Relaxed structures: Ta3C2Si

The amount of B in Ta3C2Si was varied, by putting it in place of one C atom in cells of 48 and 12 atoms. In each cell the atoms and the lattice relaxed.

Ta3C2Si (P63/mmc), relaxed in r2SCAN (our DFT code):
{"group": "P6_3/mmc", "cell": {"a": 3.159, "c": 17.753}, "sites": [["C", "4f", "1/3", "2/3", 0.0728], ["Si", "2b", 0, 0, 0.25], ["Ta", "2a", 0, 0, 0], ["Ta", "4f", "1/3", "2/3", 0.6419]]}

Ta3C2Si (P63/mmc), relaxed in rSCAN (VASP):
{"group": "P6_3/mmc", "cell": {"a": 3.166, "c": 17.686}, "sites": [["C", "4f", "1/3", "2/3", 0.073], ["Si", "2b", 0, 0, 0.25], ["Ta", "2a", 0, 0, 0], ["Ta", "4f", "1/3", "2/3", 0.6421]]}

B substituting for C in Ta3C2Si (P63/mmc), 6.25% B, relaxed in r2SCAN (our DFT code):
{"group": "P3m1", "cell": {"a": 6.344, "c": 17.672}, "sites": [["B", "1a", 0, 0, 0.4259], ["C", "1a", 0, 0, 0.0728], ["C", "1c", "2/3", "1/3", 0.5739], ["C", "1c", "2/3", "1/3", 0.9268], ["C", "3d", 0.0008, 0.5004, 0.0727], ["C", "3d", 0.0011, 0.5006, 0.4272], ["C", "3d", 0.1668, 0.3336, 0.9268], ["C", "3d", 0.1672, 0.3344, 0.5737], ["Si", "1b", "1/3", "2/3", 0.2496], ["Si", "1b", "1/3", "2/3", 0.7502], ["Si", "3d", 0.3321, 0.166, 0.7502], ["Si", "3d", 0.3371, 0.1685, 0.2497], ["Ta", "1a", 0, 0, 0.6424], ["Ta", "1a", 0, 0, 0.8579], ["Ta", "1b", "1/3", "2/3", 0.5003], ["Ta", "1b", "1/3", "2/3", 0.9998], ["Ta", "1c", "2/3", "1/3", 0.1408], ["Ta", "1c", "2/3", "1/3", 0.3589], ["Ta", "3d", 0.0013, 0.5007, 0.6428], ["Ta", "3d", 0.1664, 0.3328, 0.1421], ["Ta", "3d", 0.1688, 0.3376, 0.3571], ["Ta", "3d", 0.3333, 0.1666, 0.9996], ["Ta", "3d", 0.3339, 0.1669, 0.5007], ["Ta", "3d", 0.5002, 0.0004, 0.8576]]}

B substituting for C in Ta3C2Si (P63/mmc), 6.25% B, relaxed in PBEsol (our DFT code):
{"group": "P3m1", "cell": {"a": 6.257, "c": 17.923}, "sites": [["B", "1a", 0, 0, 0.4269], ["C", "1a", 0, 0, 0.0721], ["C", "1c", "2/3", "1/3", 0.573], ["C", "1c", "2/3", "1/3", 0.9276], ["C", "3d", 0.0006, 0.5003, 0.0721], ["C", "3d", 0.0009, 0.5004, 0.4278], ["C", "3d", 0.1668, 0.3335, 0.9276], ["C", "3d", 0.167, 0.3341, 0.5728], ["Si", "1b", "1/3", "2/3", 0.2495], ["Si", "1b", "1/3", "2/3", 0.7503], ["Si", "3d", 0.332, 0.166, 0.7502], ["Si", "3d", 0.3365, 0.1682, 0.2497], ["Ta", "1a", 0, 0, 0.6407], ["Ta", "1a", 0, 0, 0.8597], ["Ta", "1b", "1/3", "2/3", 0.5001], ["Ta", "1b", "1/3", "2/3", 0.9999], ["Ta", "1c", "2/3", "1/3", 0.1394], ["Ta", "1c", "2/3", "1/3", 0.3603], ["Ta", "3d", 0.0012, 0.5006, 0.6412], ["Ta", "3d", 0.1666, 0.3331, 0.1403], ["Ta", "3d", 0.169, 0.338, 0.3584], ["Ta", "3d", 0.3334, 0.1667, 0.9998], ["Ta", "3d", 0.3345, 0.1672, 0.5007], ["Ta", "3d", 0.5001, 0.0003, 0.8595]]}

B substituting for C in Ta3C2Si (P63/mmc), 25% B, relaxed in r2SCAN (our DFT code) (doubtful):
12
Lattice="3.2007 0 0 -1.6003 2.7718 0 0 0 17.5417" pbc="T T T"
C 0 1.848 1.267
Ta 1.6 0.924 2.473
Si 0 0 4.366
Ta 1.6 0.924 6.246
B 0 1.848 7.476
Ta 0 0 8.824
C 1.6 0.924 10.111
Ta 0 1.848 11.296
Si 0 0 13.163
Ta 0 1.848 15.03
C 1.6 0.924 16.245
Ta 0 0 17.523

B substituting for C in Ta3C2Si (P63/mmc), 25% B, relaxed in PBEsol (our DFT code):
12
Lattice="3.1632 0 0 -1.5816 2.7394 0 0 0 17.7118" pbc="T T T"
C 0 1.826 1.27
Ta 1.582 0.913 2.474
Si 0 0 4.409
Ta 1.582 0.913 6.321
B 0 1.826 7.56
Ta 0 0 8.912
C 1.582 0.913 10.194
Ta 0 1.826 11.38
Si 0 0 13.291
Ta 0 1.826 15.205
C 1.582 0.913 16.414
Ta 0 0 17.697

B substituting for C in Ta3C2Si (P63/mmc), 25% B, relaxed in rSCAN (VASP):
12
Lattice="3.2035 0 0 -1.6017 2.7743 0 0 0 17.5187" pbc="T T T"
C 0 1.85 1.267
Ta 1.602 0.925 2.47
Si 0 0 4.358
Ta 1.602 0.925 6.237
B 0 1.85 7.465
Ta 0 0 8.814
C 1.602 0.925 10.099
Ta 0 1.85 11.281
Si 0 0 13.147
Ta 0 1.85 15.011
C 1.602 0.925 16.222
Ta 0 0 17.501
